Relaxed structures: In4TeSeS2

In In4TeSeS2, one S atom in 8 (site 2 of 2) was replaced by Cl, Br or Sb. All runs used one cell of 32 atoms, in which the atoms and the lattice relaxed.

In4TeSeS2 (P3m1), relaxed in PBE+D3(BJ) (VASP):
{"group": "P3m1", "cell": {"a": 4.031, "c": 16.698}, "sites": [["In", "1b", "1/3", "2/3", 0.1898], ["In", "1b", "1/3", "2/3", 0.3566], ["In", "1c", "2/3", "1/3", 0.6618], ["In", "1c", "2/3", "1/3", 0.8294], ["S", "1b", "1/3", "2/3", 0.5968], ["S", "1c", "2/3", "1/3", 0.4221], ["Se", "1b", "1/3", "2/3", 0.907], ["Te", "1c", "2/3", "1/3", 0.0967]]}

Cl substituting for S (site 2 of 2) in In4TeSeS2 (P3m1), 1 in 8, spin-polarized, relaxed in PBE+D3(BJ) (VASP):
{"group": "P3m1", "cell": {"a": 8.118, "c": 16.594}, "sites": [["Cl", "1a", 0, 0, 0.4181], ["In", "1a", 0, 0, 0.6635], ["In", "1a", 0, 0, 0.8321], ["In", "1b", "1/3", "2/3", 0.1912], ["In", "1b", "1/3", "2/3", 0.3597], ["In", "3d", 0.0001, 0.5001, 0.6615], ["In", "3d", 0.3342, 0.1671, 0.1856], ["In", "3d", 0.3595, 0.1797, 0.3543], ["In", "3d", 0.5001, 0.0003, 0.8307], ["S", "1b", "1/3", "2/3", 0.5965], ["S", "3d", 0.0017, 0.5009, 0.4267], ["S", "3d", 0.3315, 0.1657, 0.5972], ["Se", "1b", "1/3", "2/3", 0.9079], ["Se", "3d", 0.3337, 0.1668, 0.9085], ["Te", "1a", 0, 0, 0.0937], ["Te", "3d", 0.0052, 0.5026, 0.0945]]}

Br substituting for S (site 2 of 2) in In4TeSeS2 (P3m1), 1 in 8, spin-polarized, relaxed in PBE+D3(BJ) (VASP):
{"group": "P3m1", "cell": {"a": 8.127, "c": 16.67}, "sites": [["Br", "1a", 0, 0, 0.4252], ["In", "1a", 0, 0, 0.6652], ["In", "1a", 0, 0, 0.833], ["In", "1b", "1/3", "2/3", 0.1909], ["In", "1b", "1/3", "2/3", 0.359], ["In", "3d", 0.0004, 0.5002, 0.8311], ["In", "3d", 0.0008, 0.5004, 0.6626], ["In", "3d", 0.3347, 0.1673, 0.184], ["In", "3d", 0.3644, 0.1822, 0.3516], ["S", "1b", "1/3", "2/3", 0.5972], ["S", "3d", 0.0011, 0.5005, 0.4251], ["S", "3d", 0.3317, 0.1659, 0.5992], ["Se", "1b", "1/3", "2/3", 0.9083], ["Se", "3d", 0.3341, 0.167, 0.9085], ["Te", "1a", 0, 0, 0.093], ["Te", "3d", 0.0062, 0.5031, 0.0939]]}

Sb substituting for S (site 2 of 2) in In4TeSeS2 (P3m1), 1 in 8, spin-polarized, relaxed in PBE+D3(BJ) (VASP):
{"group": "P3m1", "cell": {"a": 8.152, "c": 16.676}, "sites": [["In", "1a", 0, 0, 0.6651], ["In", "1a", 0, 0, 0.8329], ["In", "1b", "1/3", "2/3", 0.1854], ["In", "1b", "1/3", "2/3", 0.3532], ["In", "3d", 0.0004, 0.5002, 0.8316], ["In", "3d", 0.0009, 0.5004, 0.6633], ["In", "3d", 0.3329, 0.1664, 0.3546], ["In", "3d", 0.3383, 0.1691, 0.1868], ["S", "1b", "1/3", "2/3", 0.599], ["S", "3d", 0.3335, 0.1668, 0.6014], ["S", "3d", 0.5, 0, 0.4148], ["Sb", "1a", 0, 0, 0.4423], ["Se", "1b", "1/3", "2/3", 0.9077], ["Se", "3d", 0.3342, 0.1671, 0.9077], ["Te", "1a", 0, 0, 0.097], ["Te", "3d", 0.0005, 0.5002, 0.0923]]}
